Computed properties of SrMg2PAs (I4mm)

This crystal was derived from SrBe2PAs (I4mm) by replacing Be by Mg.

Method
r2SCAN: meta-GGA DFT (VASP), gave the structure
HSE06: hybrid DFT (VASP), at the r2SCAN geometry
PBEsol: plane-wave DFT (VASP), relaxed for itself
PET-OMAD-S: machine-learned potential, relaxed for itself

Computing times, on virtual CPUs of a shared Intel Xeon server
Method | k-points | One run
r2SCAN (VASP) | 10×10×10 | 2.8 min on 1 CPU
PBEsol (VASP) | 10×10×10 | 73 s on 1 CPU
HSE06 (VASP) | 6×6×6 | 5.9 min on 16 CPUs
PET-OMAD-S | n/a | under 1 s on 1 CPU
One run is the wall time to compute the 5-atom cell from scratch, at fixed geometry with those k-points, plus any analysis of its bands, orbitals and charges, which differs between methods.

A machine-learned potential finds that this structure, once disturbed, distorts and gains at least 48 meV per atom. The formation energy's elemental references include orthorhombic P.

Structure
Tetragonal, I4mm (No. 107), with a = 4.200 Å, c = 13.321 Å
Mg 4b (0, 1/2, 0.2569)
P 2a (0, 0, 0.3682)
As 2a (0, 0, 0.6359)
Sr 2a (0, 0, 0.0041)

Stability
At 0 K, PBEsol finds no imaginary vibration at the zone centre, though PET-OMAD-S finds almost no stiffness against one strain.

Properties
Band gap (eV): r2SCAN gives 0.96, HSE06 gives 1.16, PBEsol gives 0.36
Formation energy (eV/atom): r2SCAN gives −1.020, PBEsol gives −0.846
Volume per atom (Å³): r2SCAN gives 23.50, PBEsol gives 22.90, PET-OMAD-S gives 22.94
Bulk modulus (GPa): PBEsol gives 47
Harmonic-mean electron mass (m_e): r2SCAN gives 0.286
Harmonic-mean hole mass (m_e): r2SCAN gives 0.47
Shear modulus (GPa): PBEsol gives 12
Highest TO phonon at Γ (cm⁻¹): PBEsol gives 334, PET-OMAD-S gives 332

In r2SCAN the gap is indirect; the valence edge is mainly P p and As p.